Crystal record: Hf3Zr3AlSn (R-3)

This crystal was built from Zr6AlSn (Pm-3; itself made from Nb3Sn by substitution) by making a 2 + 2 superlattice of Zr and Hf (111) planes.

How was it computed?
VASP relaxed the cell in r2SCAN, with PBE PAW potentials (Al, Zr_sv, Sn_d, Hf_pv), a 450 eV cutoff, Gaussian smearing of 0.1 eV. A copy was also relaxed with PBEsol (VASP) and the machine-learned potential PET-OMat-S.

Computing times, on virtual CPUs of a shared Intel Xeon server
Method | k-points | One run
r2SCAN (VASP) | 5×5×5 | not given
r2SCAN (GPAW) | 5×5×5 | 18 min on 8 CPUs
PBEsol (VASP) | 5×5×5 | not given
PET-OMat-S | n/a | under 1 s on 1 CPU
One run is the wall time to compute the 16-atom cell from scratch, at fixed geometry with those k-points, plus any analysis of its bands, orbitals and charges, which differs between methods.

The density of states is a broadened average over interpolated bands, and can be 20% or more from the value at the Fermi level itself.

Where are the atoms?
The crystal is trigonal (R-3). Its primitive cell in extended XYZ format, in Å:
16
Lattice="7.8536 0 0 -3.9268 6.8014 0 3.9268 2.2671 6.4154" pbc="T T T"
Al 0 0 0
Al 0 4.534 3.208
Hf 5.875 6.775 2.402
Hf 1.978 2.293 4.013
Hf 2.93 5.127 2.402
Hf 4.924 3.941 4.013
Hf 0.952 7.368 4.013
Hf 6.902 1.7 2.402
Zr 1.975 4.535 5.599
Zr 5.879 4.534 0.817
Zr 6.867 2.824 5.599
Zr 0.987 6.245 0.817
Zr 0.988 2.824 0.817
Zr 6.866 6.244 5.599
Sn 3.927 2.267 1.624
Sn 3.927 6.801 4.791

What does the calculation predict?
Method | Formation energy (eV/atom) | Volume per atom (Å³) | Bulk modulus (GPa) | Density of states within 0.4 eV of E_F (states/eV per atom)
r2SCAN | −0.263 | 21.42 | n/a | 1.08
PBEsol | −0.278 | 20.78 | n/a | 1.13
PET-OMat-S | −0.242 | 21.51 | 98 | n/a

It has no band gap in r2SCAN, and the states at the Fermi level are mainly Zr d and Hf d.

What is known of its stability?
At 0 K, PET-OMat-S finds no imaginary vibration at the zone centre.